Relaxed structures: SnGe7

In SnGe7, one Sn atom in 4 was replaced by Al, Mn or As. All runs used one cell of 32 atoms, in which the atoms and the lattice relaxed.

SnGe7 (I-42m), relaxed in PBE (GPAW):
{"group": "I-42m", "cell": {"a": 5.896, "c": 11.675}, "sites": [["Ge", "2a", 0, 0, 0], ["Ge", "4d", 0, 0.5, 0.25], ["Ge", "8i", 0.2383, 0.2383, 0.8709], ["Sn", "2b", 0, 0, 0.5]]}

Al substituting for Sn in SnGe7 (I-42m), 1 in 4, relaxed in PBE (GPAW):
{"group": "I-4m2", "cell": {"a": 8.269, "c": 23.454}, "sites": [["Al", "2b", 0, 0, 0.5], ["Ge", "4e", 0, 0, 0.2495], ["Ge", "4f", 0, 0.5, 0.0016], ["Ge", "8i", 0, 0.2383, 0.685], ["Ge", "8i", 0, 0.239, 0.1846], ["Ge", "8i", 0, 0.2494, 0.4389], ["Ge", "8i", 0, 0.2636, 0.9354], ["Ge", "16j", 0.2466, 0.2498, 0.3762], ["Sn", "2a", 0, 0, 0], ["Sn", "2c", 0, 0.5, 0.25], ["Sn", "2d", 0, 0.5, 0.75]]}

Mn substituting for Sn in SnGe7 (I-42m), 1 in 4, spin-polarized, relaxed in PBE (GPAW):
{"group": "I-4m2", "cell": {"a": 8.308, "c": 23.14}, "sites": [["Ge", "4e", 0, 0, 0.248], ["Ge", "4f", 0, 0.5, 0.5002], ["Ge", "8i", 0, 0.2369, 0.6857], ["Ge", "8i", 0, 0.2416, 0.1837], ["Ge", "8i", 0, 0.2477, 0.4415], ["Ge", "8i", 0, 0.2627, 0.9349], ["Ge", "16j", 0.2453, 0.2475, 0.3766], ["Mn", "2b", 0, 0, 0.5], ["Sn", "2a", 0, 0, 0], ["Sn", "2c", 0, 0.5, 0.25], ["Sn", "2d", 0, 0.5, 0.75]]}

As substituting for Sn in SnGe7 (I-42m), 1 in 4, relaxed in PBE (GPAW):
{"group": "I-4m2", "cell": {"a": 8.329, "c": 23.315}, "sites": [["As", "2b", 0, 0, 0.5], ["Ge", "4e", 0, 0, 0.2471], ["Ge", "4f", 0, 0.5, 0.5018], ["Ge", "8i", 0, 0.2362, 0.6867], ["Ge", "8i", 0, 0.2429, 0.1835], ["Ge", "8i", 0, 0.2559, 0.4377], ["Ge", "8i", 0, 0.261, 0.9349], ["Ge", "16j", 0.2461, 0.2485, 0.6244], ["Sn", "2a", 0, 0, 0], ["Sn", "2c", 0, 0.5, 0.25], ["Sn", "2d", 0, 0.5, 0.75]]}
